Hf3WS6Se2 (C2/m)

Hf3WS6Se2 was derived from Sn3PtS6Se2 (C2/m; itself made from SnS2 by substitution) by replacing Sn by Hf, then replacing Pt by W.

Method
We optimised the atoms and lattice with plane-wave r2SCAN+rVV10 in VASP, keeping the symmetry. For comparison we relaxed it with rev-vdW-DF2 (VASP).

Computing times, on virtual CPUs of a shared Intel Xeon server
Method | k-points | One run
r2SCAN+rVV10 (VASP) | 8×5×8 | 3.8 min on 16 CPUs
rev-vdW-DF2 (VASP) | 8×5×8 | 3.4 min on 16 CPUs
r2SCAN+rVV10 (VASP, second run) | 8×5×8 | 5.5 min on 8 CPUs
TM (VASP) | 8×5×8 | 3.1 min on 8 CPUs
HSE06 (VASP) | 5×3×5 | 42 min on 16 CPUs
One run is the wall time to compute the 12-atom cell from scratch, at fixed geometry with those k-points, plus any analysis of its bands, orbitals and charges, which differs between methods.

A machine-learned potential finds that this structure, once disturbed, distorts and gains at least 27 meV per atom. The formation energy's elemental references include the S8 molecule. The density of states is a broadened average over interpolated bands, and can be 20% or more from the value at the Fermi level itself.

Structure
The crystal is monoclinic (C2/m). Its primitive cell in fractional coordinates:
a, b, c = 3.551, 6.165, 12.448 Å; α, β, γ = 75.74°, 98.2°, 90°
S 0.4404 0.9042 0.8808
S 0.3114 0.3546 0.6228
S 0.9392 0.3823 0.8785
S 0.5596 0.0958 0.1192
S 0.0608 0.6177 0.1215
S 0.6886 0.6454 0.3772
Se 0.8186 0.8496 0.6373
Se 0.1814 0.1504 0.3627
Hf 0.7504 0.2538 0.5007
Hf 0.2496 0.7462 0.4993
Hf 0.5 0.5 0
W 0 0 0

Properties
Property | r2SCAN+rVV10 | rev-vdW-DF2
Formation energy (eV/atom) | −1.416 | −1.298
Volume per atom (Å³) | 21.77 | 21.41
Density of states within 0.4 eV of E_F (states/eV per atom) | 0.32 | 0.36

It has no band gap in r2SCAN+rVV10.